Relaxed structures: CuI

Sheets with different numbers of (001) layers were taken from layered CuI, stacked as in the bulk. Each sheet stands free in vacuum, and its atoms and in-plane lattice relaxed.

CuI (P4/nmm), relaxed in r2SCAN+D3(BJ) (VASP):
{"group": "P4/nmm", "origin": 2, "cell": {"a": 4.055, "c": 6.327}, "sites": [["Cu", "2a", 0.25, 0.75, 0], ["I", "2c", 0.25, 0.25, 0.7327]]}

A sheet of CuI (P4/nmm), 1 layer, relaxed in r2SCAN+D3(BJ) (VASP):
4
Lattice="4.0437 0 0 0 4.0437 0 0 0 16.4673" pbc="T T F"
I 0 2.022 6.526
Cu 0 0 8.234
Cu 2.022 2.022 8.234
I 2.022 0 9.941

A sheet of CuI (P4/nmm), 1 layer, relaxed in PBE+D3(BJ) (GPAW):
4
Lattice="4.0117 0 0 0 4.0117 0 0 0 16.4673" pbc="T T F"
I 0 2.006 6.474
Cu 0 0 8.234
Cu 2.006 2.006 8.234
I 2.006 0 9.993

A sheet of CuI (P4/nmm), 2 layers, relaxed in r2SCAN+D3(BJ) (VASP):
8
Lattice="4.0469 0 0 0 4.0469 0 0 0 22.7195" pbc="T T F"
I 0 2.023 6.441
Cu 0 0 8.152
Cu 2.023 2.023 8.152
I 2.023 0 9.847
I 0 2.023 12.872
Cu 0 0 14.567
Cu 2.023 2.023 14.567
I 2.023 0 16.279

A sheet of CuI (P4/nmm), 2 layers, relaxed in PBE+D3(BJ) (GPAW):
8
Lattice="4.0209 0 0 0 4.0209 0 0 0 22.7195" pbc="T T F"
I 0 2.01 6.451
Cu 0 0 8.211
Cu 2.01 2.01 8.211
I 2.01 0 9.948
I 0 2.01 12.771
Cu 0 0 14.509
Cu 2.01 2.01 14.509
I 2.01 0 16.268

A sheet of CuI (P4/nmm), 3 layers, relaxed in r2SCAN+D3(BJ) (VASP):
12
Lattice="4.0465 0 0 0 4.0465 0 0 0 28.9717" pbc="T T F"
I 0 2.023 6.39
Cu 0 0 8.099
Cu 2.023 2.023 8.099
I 2.023 0 9.793
I 0 2.023 12.788
Cu 0 0 14.486
Cu 2.023 2.023 14.486
I 2.023 0 16.184
I 0 2.023 19.179
Cu 0 0 20.873
Cu 2.023 2.023 20.873
I 2.023 0 22.582

A sheet of CuI (P4/nmm), 3 layers, relaxed in PBE+D3(BJ) (GPAW):
12
Lattice="4.0241 0 0 0 4.0241 0 0 0 28.9717" pbc="T T F"
I 0 2.012 6.438
Cu 0 0 8.196
Cu 2.012 2.012 8.196
I 2.012 0 9.931
I 0 2.012 12.746
Cu 0 0 14.486
Cu 2.012 2.012 14.486
I 2.012 0 16.226
I 0 2.012 19.04
Cu 0 0 20.776
Cu 2.012 2.012 20.776
I 2.012 0 22.534

A sheet of CuI (P4/nmm), 5 layers, relaxed in r2SCAN+D3(BJ) (VASP):
20
Lattice="4.0593 0 0 0 4.0593 0 0 0 41.4761" pbc="T T F"
I 0 2.03 6.48
Cu 0 0 8.186
Cu 2.03 2.03 8.186
I 2.03 0 9.868
I 0 2.03 12.784
Cu 0 0 14.472
Cu 2.03 2.03 14.472
I 2.03 0 16.158
I 0 2.03 19.052
Cu 0 0 20.738
Cu 2.03 2.03 20.738
I 2.03 0 22.424
I 0 2.03 25.318
Cu 0 0 27.004
Cu 2.03 2.03 27.004
I 2.03 0 28.692
I 0 2.03 31.608
Cu 0 0 33.29
Cu 2.03 2.03 33.29
I 2.03 0 34.996

A sheet of CuI (P4/nmm), 5 layers, relaxed in PBE+D3(BJ) (GPAW):
20
Lattice="4.028 0 0 0 4.028 0 0 0 41.4761" pbc="T T F"
I 0 2.014 6.434
Cu 0 0 8.19
Cu 2.014 2.014 8.19
I 2.014 0 9.923
I 0 2.014 12.73
Cu 0 0 14.468
Cu 2.014 2.014 14.468
I 2.014 0 16.205
I 0 2.014 19.001
Cu 0 0 20.738
Cu 2.014 2.014 20.738
I 2.014 0 22.475
I 0 2.014 25.271
Cu 0 0 27.008
Cu 2.014 2.014 27.008
I 2.014 0 28.746
I 0 2.014 31.553
Cu 0 0 33.286
Cu 2.014 2.014 33.286
I 2.014 0 35.042
